Computed properties of Cs2Ag2ZnHgSe4 (C222)

This crystal was derived from CsLiHgSe2 (I-4m2) by replacing Li by Ag, then replacing 50% of the Hg by Zn in an ordered pattern.

HSE06: hybrid DFT (our DFT code), gave the structure
r2SCAN: meta-GGA DFT (our DFT code), relaxed for itself
HSE03+SOC: hybrid DFT (our DFT code), relaxed for itself

Computing times, on virtual CPUs of a shared AMD EPYC server
Method | k-points | One run
HSE06 (our DFT code) | 4×4×4 | 91 s on 4 CPUs
r2SCAN (our DFT code) | 4×4×4 | 90 s on 1 CPU
r2SCAN+D3(BJ)-ATM (our DFT code) | 4×4×4 | 47 s on 1 CPU
rMS-RPBEl (VASP) | 4×4×4 | not given
HSE03+SOC (our DFT code) | 3×3×3 | 2.9 min on 6 CPUs
One run is the wall time to compute the 10-atom cell from scratch, at fixed geometry with those k-points, plus any analysis of its bands, orbitals and charges, which differs between methods. Semilocal runs correct the energies, forces and stresses of HSE03+SOC (our DFT code) for a coarse k-mesh, and a single run's time leaves them out.

A machine-learned potential finds that this structure, once disturbed, distorts and gains at least 7 meV per atom. HSE03 is the screened hybrid HSE with about the range that was first printed for it, which is shorter than HSE06's.

Method | Band gap (eV) | Formation energy (eV/atom) | Volume per atom (Å³) | Harmonic-mean electron mass (m_e)
HSE06 | 1.21 | −0.727 | 28.79 | n/a
r2SCAN | 0.66 | −0.739 | 28.36 | 0.189
HSE03+SOC | 0.95 | n/a | 28.79 | 0.188

In HSE06 the gap is direct in this ordered cell. All-electron WC in the program FLEUR disagrees on the band gap, giving 0.26 eV. Rev-vdW-DF2 in the program Quantum ESPRESSO disagrees on the band gap, giving 0.26 eV.

At 0 K, HSE06 finds a vibration that is very soft or unstable, though local-orbital AM05 in the program SIESTA finds no imaginary vibration at the zone centre.

data_Cs2Ag2ZnHgSe4
_symmetry_space_group_name_H-M 'C222'
_symmetry_Int_Tables_number 21
_cell_length_a 6.219
_cell_length_b 14.937
_cell_length_c 6.198
_cell_angle_alpha 90
_cell_angle_beta 90
_cell_angle_gamma 90
loop_
_atom_site_label
_atom_site_fract_x
_atom_site_fract_y
_atom_site_fract_z
Ag1 0 0.5 0.5
Ag2 0 0 0
Se1 0.2342 0.1053 0.2663
Cs1 0.25 0.75 0.2423
Zn1 0 0 0.5
Hg1 0 0.5 0